Relaxed structures: CsCaSbCl6

One point defect at a time was put into CsCaSbCl6: Cl vacancy; O interstitial. The perfect cell has 27 atoms. Its lattice was held, and the atoms relaxed.

CsCaSbCl6 (P312), relaxed in AM05 (SIESTA):
{"group": "P312", "cell": {"a": 7.115, "c": 7.514}, "sites": [["Ca", "1d", "1/3", "2/3", 0.5], ["Cl", "6l", 0.3848, 0.0054, 0.7081], ["Cs", "1a", 0, 0, 0], ["Sb", "1f", "2/3", "1/3", 0.5]]}

A neutral Cl vacancy in CsCaSbCl6 (P312), 27-atom cell, spin-polarized, relaxed in HSE06 (our DFT code):
26
Lattice="7.1189 0 7.6762 -3.5594 6.1651 7.6762 -3.5594 -6.1651 7.6762" pbc="T T T"
Cl -1.363 -2.341 5.33
Cl -1.448 2.276 5.442
Cs -0.007 -0.27 7.747
Cl 1.798 -2.51 9.461
Cl 1.477 2.129 9.807
Cl -2.321 3.794 9.943
Cl -2.337 -3.932 10.134
Cl -2.561 0.049 10.136
Cl 4.683 0.097 10.127
Ca 0.097 3.898 11.229
Ca 3.488 -2.083 11.41
Sb 3.62 2.029 11.517
Sb -0.154 -4.113 11.626
Ca -3.604 -2.019 11.603
Sb -3.534 2.099 11.59
Cl 2.572 0.041 12.94
Cl 2.217 3.906 12.915
Cl 2.113 -3.839 13.025
Cl -1.374 -2.364 13.175
Cl -4.387 0.095 13.165
Cl -1.354 2.778 13.183
Cs 3.57 -6.104 15.296
Cs -0.23 0.28 15.379
Cl 1.281 -2.289 17.717
Cl -2.884 0.024 17.675
Cl 1.532 2.161 17.76

A neutral Cl vacancy in CsCaSbCl6 (P312), 27-atom cell, spin-polarized, relaxed in PBEsol (our DFT code):
26
Lattice="7.0221 0 7.5392 -3.5111 6.0813 7.5392 -3.5111 -6.0813 7.5392" pbc="T T T"
Cl -1.396 -2.32 5.304
Cl -1.4 2.263 5.367
Cs -3.481 -6.02 7.476
Cs 0.006 -0.211 7.571
Cl 1.646 -2.478 9.349
Cl 1.422 2.131 9.647
Cl -2.3 3.83 9.784
Cl -2.31 -3.885 9.893
Cl 4.593 0.066 9.894
Cl -2.467 0.066 9.96
Ca 0.079 3.913 11.055
Ca 3.429 -2.064 11.204
Sb 3.563 2.014 11.307
Sb -0.128 -4.115 11.38
Ca -3.522 -1.998 11.386
Sb -3.491 2.081 11.401
Cl 2.533 0.032 12.736
Cl 2.181 3.856 12.722
Cl 2.1 -3.826 12.802
Cl -1.357 -2.397 12.972
Cl -4.262 0.082 12.977
Cl -1.357 2.73 12.978
Cs -0.168 0.2 15.05
Cl -2.778 0.018 17.259
Cl 1.273 -2.218 17.382
Cl 1.45 2.13 17.415

A neutral Cl vacancy in CsCaSbCl6 (P312), 27-atom cell, spin-polarized, relaxed in r2SCAN (our DFT code):
26
Lattice="7.0692 0 7.6798 -3.5346 6.1221 7.6798 -3.5346 -6.1221 7.6798" pbc="T T T"
Cl -1.405 -2.336 5.365
Cl -1.422 2.271 5.449
Cs -3.502 -6.067 7.622
Cs 0.035 -0.228 7.682
Cl 1.72 -2.51 9.479
Cl 1.434 2.129 9.833
Cl -2.329 3.844 9.983
Cl -2.331 -3.925 10.117
Cl 4.653 0.08 10.12
Cl -2.472 0.064 10.162
Ca 0.081 3.917 11.26
Ca 3.441 -2.081 11.4
Sb 3.591 2.026 11.516
Sb -0.156 -4.163 11.631
Ca -3.552 -2.002 11.599
Sb -3.515 2.096 11.615
Cl 2.523 0.034 12.937
Cl 2.207 3.904 12.933
Cl 2.117 -3.868 13.012
Cl -1.36 -2.397 13.202
Cl -4.312 0.085 13.199
Cl -1.365 2.805 13.231
Cs -0.205 0.253 15.343
Cl -2.826 0.016 17.613
Cl 1.274 -2.232 17.721
Cl 1.493 2.12 17.771

A neutral Cl vacancy in CsCaSbCl6 (P312), 27-atom cell, spin-polarized, relaxed in AM05 (SIESTA):
26
Lattice="7.1154 0 7.5136 -3.5577 6.1622 7.5136 -3.5577 -6.1622 7.5136" pbc="T T T"
Cl -1.438 -2.362 5.298
Cl -1.498 2.342 5.464
Cs 0.054 -0.293 7.57
Cl 1.789 -2.662 9.217
Cl 1.539 2.2 9.476
Cl -2.281 3.698 9.57
Cl 4.675 0.047 9.835
Cl -2.387 -3.883 9.903
Cl -2.416 0.024 10.045
Ca 0.092 3.926 10.882
Ca 3.487 -2.104 11.132
Sb 3.613 2.045 11.255
Sb -0.14 -4.077 11.36
Sb -3.504 2.109 11.368
Ca -3.597 -2.023 11.457
Cl 2.486 0.027 12.615
Cl 2.16 3.879 12.635
Cl 2.104 -3.781 12.818
Cl -1.387 2.951 12.911
Cl -1.459 -2.542 13.093
Cl -4.151 0.125 13.088
Cs -7.048 0.08 14.937
Cs -0.294 0.3 14.969
Cl -2.971 0.041 17.146
Cl 1.308 -2.199 17.37
Cl 1.484 2.091 17.366

A neutral O interstitial in CsCaSbCl6 (P312), 27-atom cell, relaxed in HSE06 (our DFT code):
28
Lattice="7.1189 0 7.6762 -3.5594 6.1651 7.6762 -3.5594 -6.1651 7.6762" pbc="T T T"
Cs 0.057 0.012 0.131
Cl 2.564 0.008 5.241
Cl -1.349 2.435 5.452
Cl -1.388 -2.372 5.657
Cs 0.118 0.021 7.674
Cl -3.297 0.18 8.851
Cl -2.201 3.559 9.847
Cl -2.15 -3.63 9.933
Cl 1.509 2.287 9.98
Cl 1.316 -2.25 10.149
Cl 4.544 0.023 10.195
O -3.161 0.185 10.517
Ca 0.001 4.086 11.416
Sb -0.019 -4.074 11.515
Ca -3.547 -1.923 11.551
Sb -3.588 2.014 11.626
Sb 3.61 2.104 11.613
Ca 3.564 -2.026 11.769
Cl -1.225 2.153 12.93
Cl 2.296 3.954 12.979
Cl 2.067 -3.918 13.135
Cl -1.267 -2.324 13.053
Cl -4.269 0.115 13.277
Cl 2.732 0.123 13.263
Cs -0.026 0.027 15.425
Cl -2.761 0.085 17.582
Cl 1.287 -2.339 17.74
Cl 1.277 2.195 17.939

A neutral O interstitial in CsCaSbCl6 (P312), 27-atom cell, relaxed in PBEsol (our DFT code):
28
Lattice="7.0221 0 7.5392 -3.5111 6.0813 7.5392 -3.5111 -6.0813 7.5392" pbc="T T T"
Cs 0.092 0.008 0.135
Cl 2.43 0.011 5.116
Cl -1.305 2.449 5.391
Cl -1.293 -2.384 5.567
Cs -0.011 0.045 7.589
Cl -3.418 0.138 8.53
Cl -2.129 3.486 9.578
Cl -2.086 -3.555 9.691
Cl 1.479 2.227 9.812
Cl 1.314 -2.129 10.024
Cl 4.531 0.022 10.09
O -3.13 0.143 10.214
Ca -0.002 4.042 11.2
Sb -0.019 -4.011 11.319
Ca -3.491 -1.886 11.295
Sb -3.526 1.976 11.351
Sb 3.567 2.08 11.462
Ca 3.534 -2.013 11.629
Cl -1.189 2.105 12.678
Cl -1.28 -2.283 12.848
Cl 2.246 3.977 12.77
Cl 2.056 -3.88 12.971
Cl -4.2 0.09 13.03
Cl 2.849 0.083 13.25
Cs -0.023 0.026 15.147
Cl -2.721 0.088 17.233
Cl 1.248 -2.354 17.398
Cl 1.215 2.201 17.577

A neutral O interstitial in CsCaSbCl6 (P312), 27-atom cell, relaxed in r2SCAN (our DFT code):
28
Lattice="7.0692 0 7.6798 -3.5346 6.1221 7.6798 -3.5346 -6.1221 7.6798" pbc="T T T"
Cl 2.412 -0.016 5.154
Cl -1.319 2.462 5.488
Cl -1.373 -2.403 5.737
Cs 0.026 0.044 7.731
Cs -3.422 -6.099 7.82
Cl -3.396 0.171 8.796
Cl -2.135 3.465 9.74
Cl -2.103 -3.535 9.881
Cl 1.532 2.26 9.966
Cl 1.319 -2.17 10.216
Cl 4.59 0.013 10.298
O -3.152 0.188 10.474
Ca 0.003 4.057 11.374
Sb -0.028 -4.043 11.516
Ca -3.512 -1.897 11.538
Sb -3.55 2.009 11.589
Sb 3.598 2.098 11.657
Ca 3.546 -2.021 11.859
Cl -1.158 2.056 12.842
Cl 2.27 4.006 12.965
Cl -1.263 -2.304 13.069
Cl 2.043 -3.93 13.183
Cl -4.208 0.123 13.264
Cl 2.773 0.113 13.399
Cs -0.03 0.022 15.442
Cl -2.768 0.088 17.533
Cl 1.276 -2.338 17.752
Cl 1.215 2.167 17.976

A neutral O interstitial in CsCaSbCl6 (P312), 27-atom cell, relaxed in AM05 (SIESTA):
28
Lattice="7.1154 0 7.5136 -3.5577 6.1622 7.5136 -3.5577 -6.1622 7.5136" pbc="T T T"
Cs 0.108 0.017 0.15
Cl 2.455 0 5.087
Cl -1.37 2.524 5.412
Cl -1.326 -2.455 5.587
Cs -0.011 0.042 7.587
Cl -3.451 0.133 8.498
Cl -2.155 3.499 9.521
Cl -2.084 -3.544 9.627
Cl 1.521 2.331 9.696
Cl 1.353 -2.174 9.98
Cl 4.569 -0.006 10.043
O -3.111 0.124 10.199
Ca -0.002 4.107 11.128
Sb -0.03 -4.064 11.285
Ca -3.542 -1.91 11.266
Sb -3.558 2.009 11.339
Sb 3.611 2.109 11.397
Ca 3.579 -2.059 11.605
Cl -1.205 2.202 12.671
Cl 2.274 4.041 12.698
Cl -1.352 -2.388 12.869
Cl 2.059 -3.888 12.989
Cl -4.168 0.078 13.056
Cl 2.857 0.097 13.182
Cs -0.052 0.006 15.106
Cl -2.848 0.101 17.101
Cl 1.335 -2.45 17.261
Cl 1.24 2.227 17.522
